Trigonal Ti2MoB6 from first principles

This crystal was derived from MoB2 (P6/mmm) by replacing 66.7% of the Mo by Ti in an ordered pattern.

Quantum ESPRESSO relaxed the cell in PBEsol, with GBRV 1.5 ultrasoft PBEsol pseudopotentials, cutoffs of 50 Ry for the orbitals and 400 Ry for the density, and Gaussian smearing of 0.1 eV. A copy was also relaxed with PBE (GPAW).

Computing times, on virtual CPUs of a shared server
Method | k-points | One run
PBEsol (Quantum ESPRESSO) | 7×7×7 | 3 min on 2 CPUs
PBE (GPAW) | 7×7×7 | not given
One run is the wall time to compute the 9-atom cell from scratch, at fixed geometry with those k-points, plus any analysis of its bands, orbitals and charges, which differs between methods.

The thermal expansion is from quasi-harmonic theory to first order, for the perfect crystal. Against 85 measured crystals, PBEsol's mean coefficient was typically 8% off in insulators and 12% in metals, mostly too low, and one time in ten a quarter off or more. The phonons were computed in supercells, with k-meshes of their own and a smearing of 0.3 eV. The heat capacity is that of harmonic phonons and any free electrons at the static lattice, with the work of expansion. Against 97 measured crystals, PBEsol's heat capacity was typically 1.5% off, and one time in ten 5% or more.

The crystal is trigonal (R-3m). Its primitive cell in JSON:
{"lattice_angstrom": [[1.5177, 2.6287, -3.158], [1.5177, -2.6287, -3.158], [-3.0354, 0.0, -3.158]], "species": ["B", "B", "B", "B", "B", "B", "Ti", "Ti", "Mo"], "fractional": [[0.1653, 0.8333, 0.5014], [0.5014, 0.1653, 0.8333], [0.8333, 0.5014, 0.1653], [0.1653, 0.5014, 0.8333], [0.5014, 0.8333, 0.1653], [0.8333, 0.1653, 0.5014], [0.9998, 0.9998, 0.9998], [0.6669, 0.6669, 0.6669], [0.3333, 0.3333, 0.3333]]}

Formation energy (eV/atom): PBEsol gives −0.908, PBE gives −0.840
Volume per atom (Å³): PBEsol gives 8.40, PBE gives 8.59
Mean linear thermal expansion coefficient at 300 K (10⁻⁶/K): PBEsol gives 5.20
Heat capacity at constant pressure at 300 K (J/(K·mol of atoms)): PBEsol gives 15.4

It has no band gap in PBEsol, and the states at the Fermi level are mainly Ti d and Mo d.

At 0 K, PBEsol finds no imaginary vibration at the zone centre. Its PBEsol energy of mixing from MoB2 and TiB2 in the P6/mmm structure is −41 meV/atom.